Relaxed structures: Ti2Nb3Ru5

Hydrostatic pressure was applied to Ti2Nb3Ru5. The atoms and the lattice relaxed at each pressure.

Ti2Nb3Ru5 (P4/mmm), relaxed in SOGGA (VASP):
{"group": "P4/mmm", "cell": {"a": 3.049, "c": 15.9}, "sites": [["Nb", "1b", 0, 0, 0.5], ["Nb", "2g", 0, 0, 0.1038], ["Ru", "1c", 0.5, 0.5, 0], ["Ru", "2h", 0.5, 0.5, 0.208], ["Ru", "2h", 0.5, 0.5, 0.3958], ["Ti", "2g", 0, 0, 0.3021]]}

Ti2Nb3Ru5 (P4/mmm), at 2.5 GPa, relaxed in r2SCAN (our DFT code):
{"group": "P4/mmm", "cell": {"a": 3.07, "c": 15.959}, "sites": [["Nb", "1b", 0, 0, 0.5], ["Nb", "2g", 0, 0, 0.1038], ["Ru", "1c", 0.5, 0.5, 0], ["Ru", "2h", 0.5, 0.5, 0.2078], ["Ru", "2h", 0.5, 0.5, 0.3958], ["Ti", "2g", 0, 0, 0.3022]]}

Ti2Nb3Ru5 (P4/mmm), at 2.5 GPa, relaxed in PBEsol (our DFT code):
{"group": "P4/mmm", "cell": {"a": 3.043, "c": 15.943}, "sites": [["Nb", "1b", 0, 0, 0.5], ["Nb", "2g", 0, 0, 0.104], ["Ru", "1c", 0.5, 0.5, 0], ["Ru", "2h", 0.5, 0.5, 0.2085], ["Ru", "2h", 0.5, 0.5, 0.3955], ["Ti", "2g", 0, 0, 0.3022]]}

Ti2Nb3Ru5 (P4/mmm), at 2.5 GPa, relaxed in SOGGA (VASP):
{"group": "P4/mmm", "cell": {"a": 3.039, "c": 15.85}, "sites": [["Nb", "1b", 0, 0, 0.5], ["Nb", "2g", 0, 0, 0.1039], ["Ru", "1c", 0.5, 0.5, 0], ["Ru", "2h", 0.5, 0.5, 0.2081], ["Ru", "2h", 0.5, 0.5, 0.3958], ["Ti", "2g", 0, 0, 0.3022]]}

Ti2Nb3Ru5 (P4/mmm), at 2.5 GPa, relaxed in HSE06 (our DFT code):
{"group": "P4/mmm", "cell": {"a": 3.058, "c": 15.857}, "sites": [["Nb", "1b", 0, 0, 0.5], ["Nb", "2g", 0, 0, 0.1033], ["Ru", "1c", 0.5, 0.5, 0], ["Ru", "2h", 0.5, 0.5, 0.2074], ["Ru", "2h", 0.5, 0.5, 0.395], ["Ti", "2g", 0, 0, 0.3018]]}

Ti2Nb3Ru5 (P4/mmm), at 5 GPa, relaxed in r2SCAN (our DFT code):
{"group": "P4/mmm", "cell": {"a": 3.061, "c": 15.904}, "sites": [["Nb", "1b", 0, 0, 0.5], ["Nb", "2g", 0, 0, 0.1038], ["Ru", "1c", 0.5, 0.5, 0], ["Ru", "2h", 0.5, 0.5, 0.2079], ["Ru", "2h", 0.5, 0.5, 0.3957], ["Ti", "2g", 0, 0, 0.3022]]}

Ti2Nb3Ru5 (P4/mmm), at 5 GPa, relaxed in PBEsol (our DFT code):
{"group": "P4/mmm", "cell": {"a": 3.033, "c": 15.893}, "sites": [["Nb", "1b", 0, 0, 0.5], ["Nb", "2g", 0, 0, 0.104], ["Ru", "1c", 0.5, 0.5, 0], ["Ru", "2h", 0.5, 0.5, 0.2085], ["Ru", "2h", 0.5, 0.5, 0.3955], ["Ti", "2g", 0, 0, 0.3022]]}

Ti2Nb3Ru5 (P4/mmm), at 5 GPa, relaxed in SOGGA (VASP):
{"group": "P4/mmm", "cell": {"a": 3.029, "c": 15.803}, "sites": [["Nb", "1b", 0, 0, 0.5], ["Nb", "2g", 0, 0, 0.1039], ["Ru", "1c", 0.5, 0.5, 0], ["Ru", "2h", 0.5, 0.5, 0.2082], ["Ru", "2h", 0.5, 0.5, 0.3957], ["Ti", "2g", 0, 0, 0.3022]]}

Ti2Nb3Ru5 (P4/mmm), at 5 GPa, relaxed in HSE06 (our DFT code):
{"group": "P4/mmm", "cell": {"a": 3.049, "c": 15.806}, "sites": [["Nb", "1b", 0, 0, 0.5], ["Nb", "2g", 0, 0, 0.1034], ["Ru", "1c", 0.5, 0.5, 0], ["Ru", "2h", 0.5, 0.5, 0.2074], ["Ru", "2h", 0.5, 0.5, 0.395], ["Ti", "2g", 0, 0, 0.3018]]}

Ti2Nb3Ru5 (P4/mmm), at 10 GPa, relaxed in r2SCAN (our DFT code):
{"group": "P4/mmm", "cell": {"a": 3.042, "c": 15.807}, "sites": [["Nb", "1b", 0, 0, 0.5], ["Nb", "2g", 0, 0, 0.1038], ["Ru", "1c", 0.5, 0.5, 0], ["Ru", "2h", 0.5, 0.5, 0.2081], ["Ru", "2h", 0.5, 0.5, 0.3956], ["Ti", "2g", 0, 0, 0.3022]]}

Ti2Nb3Ru5 (P4/mmm), at 10 GPa, relaxed in PBEsol (our DFT code):
{"group": "P4/mmm", "cell": {"a": 3.015, "c": 15.8}, "sites": [["Nb", "1b", 0, 0, 0.5], ["Nb", "2g", 0, 0, 0.104], ["Ru", "1c", 0.5, 0.5, 0], ["Ru", "2h", 0.5, 0.5, 0.2087], ["Ru", "2h", 0.5, 0.5, 0.3953], ["Ti", "2g", 0, 0, 0.3022]]}

Ti2Nb3Ru5 (P4/mmm), at 10 GPa, relaxed in SOGGA (VASP):
{"group": "P4/mmm", "cell": {"a": 3.01, "c": 15.72}, "sites": [["Nb", "1b", 0, 0, 0.5], ["Nb", "2g", 0, 0, 0.104], ["Ru", "1c", 0.5, 0.5, 0], ["Ru", "2h", 0.5, 0.5, 0.2084], ["Ru", "2h", 0.5, 0.5, 0.3955], ["Ti", "2g", 0, 0, 0.3022]]}

Ti2Nb3Ru5 (P4/mmm), at 10 GPa, relaxed in HSE06 (our DFT code):
{"group": "P4/mmm", "cell": {"a": 3.031, "c": 15.717}, "sites": [["Nb", "1b", 0, 0, 0.5], ["Nb", "2g", 0, 0, 0.1035], ["Ru", "1c", 0.5, 0.5, 0], ["Ru", "2h", 0.5, 0.5, 0.2076], ["Ru", "2h", 0.5, 0.5, 0.395], ["Ti", "2g", 0, 0, 0.3018]]}
